Relaxed structures: PtNi2

The amount of Ag in strained PtNi2 was varied, by putting it in place of one Ni atom in cells of 27, 12 and 6 atoms. In each cell the atoms and the lattice normal to the strained plane relaxed.

PtNi2 (P-3m1), under -3% of biaxial strain in the (0001) plane ({111} on the underlying cubic axes), spin-polarized, relaxed in PBEsol (VASP):
{"group": "P-3m1", "cell": {"a": 2.55, "c": 6.291}, "sites": [["Ni", "2d", "1/3", "2/3", 0.8473], ["Pt", "1b", 0, 0, 0.5]]}

Ag substituting for Ni in PtNi2 (P-3m1), under -3% of biaxial strain in the (0001) plane ({111} on the underlying cubic axes), 5.56% Ag, spin-polarized, relaxed in PBEsol (VASP):
{"group": "R3m", "cell": {"a": 7.651, "c": 19.13}, "sites": [["Ag", "3a", 0, 0, 0.5057], ["Ni", "3a", 0, 0, 0.1714], ["Ni", "3a", 0, 0, 0.8381], ["Ni", "9b", 0.2182, 0.4365, 0.2755], ["Ni", "9b", 0.222, 0.4439, 0.9394], ["Ni", "9b", 0.222, 0.4441, 0.6063], ["Ni", "18c", 0.0003, 0.3398, 0.5046], ["Pt", "9b", 0.1101, 0.5551, 0.053], ["Pt", "9b", 0.111, 0.5555, 0.7225], ["Pt", "9b", 0.1111, 0.2222, 0.7224]]}

Ag substituting for Ni in PtNi2 (P-3m1), under -3% of biaxial strain in the (0001) plane ({111} on the underlying cubic axes), 12.5% Ag, spin-polarized, relaxed in PBEsol (VASP):
{"group": "P3m1", "cell": {"a": 5.101, "c": 6.455}, "sites": [["Ag", "1a", 0, 0, 0.8486], ["Ni", "1c", "2/3", "1/3", 0.1455], ["Ni", "3d", 0.1735, 0.3469, 0.1615], ["Ni", "3d", 0.5007, 0.0015, 0.8472], ["Pt", "1b", "1/3", "2/3", 0.5166], ["Pt", "3d", 0.3351, 0.1676, 0.4878]]}

Ag substituting for Ni in PtNi2 (P-3m1), under -3% of biaxial strain in the (0001) plane ({111} on the underlying cubic axes), 25% Ag, spin-polarized, relaxed in PBEsol (VASP):
6
Lattice="-2.5504 0 0 1.2752 -2.2087 0 0 0 13.2253" pbc="T T T"
Ni -1.275 -0.736 0.896
Pt 0 0 3.079
Ag 0 -1.472 5.612
Ni -1.275 -0.736 7.859
Pt 0 0 10.024
Ni 0 -1.472 12.206
